Trigonal Sn2C3Si3 from first principles

Sn2C3Si3 was modelled from Sn2Ge3Si3 (P3m1; itself made from Ge by substitution) by replacing Ge by C.

Structure relaxed by LDA in the program GPAW. Relaxed separately: the machine-learned potential MACE-MPA-0.

Computing times, on virtual CPUs of a shared server
Method | k-points | One run
LDA (GPAW) | 12×12×3 | 2.2 min on 2 CPUs
r2SCAN (VASP) | 12×12×3 | not given
MACE-MPA-0 | n/a | under 1 s on 1 CPU
One run is the wall time to compute the 8-atom cell from scratch, at fixed geometry with those k-points, plus any analysis of its bands, orbitals and charges, which differs between methods.

An atom moved by 1.2 Å as the cell relaxed, so its bonds may not be those that it was built with. The cell's proportions changed by 34% as it relaxed. A machine-learned potential finds that this structure, once disturbed, distorts and gains at least 60 meV per atom. The density of states is a broadened average over interpolated bands, and can be 20% or more from the value at the Fermi level itself. The formation energy's elemental references include diamond-cubic C.

data_Sn2C3Si3
_symmetry_space_group_name_H-M 'P3m1'
_symmetry_Int_Tables_number 156
_cell_length_a 3.141
_cell_length_b 3.141
_cell_length_c 13.832
_cell_angle_alpha 90
_cell_angle_beta 90
_cell_angle_gamma 120
loop_
_atom_site_label
_atom_site_fract_x
_atom_site_fract_y
_atom_site_fract_z
Si1 0 0 0.464
Si2 0 0 0.0453
Si3 0.3333 0.6667 0.8642
C1 0 0 0.9081
C2 0.3333 0.6667 0.7304
C3 0.6667 0.3333 0.0863
Sn1 0 0 0.6547
Sn2 0.6667 0.3333 0.247

Property | Method and value
Formation energy (eV/atom) | LDA gives 0.357, MACE-MPA-0 gives 0.333
Volume per atom (Å³) | LDA gives 14.77, MACE-MPA-0 gives 16.15
Bulk modulus (GPa) | MACE-MPA-0 gives 61
Density of states at E_F (states/eV per atom) | LDA gives 0.21

It has no band gap in LDA.

At 0 K, MACE-MPA-0 finds it unstable, with imaginary vibration in a supercell of 32 atoms (down to 235i cm⁻¹). In LDA it is unstable against its elements.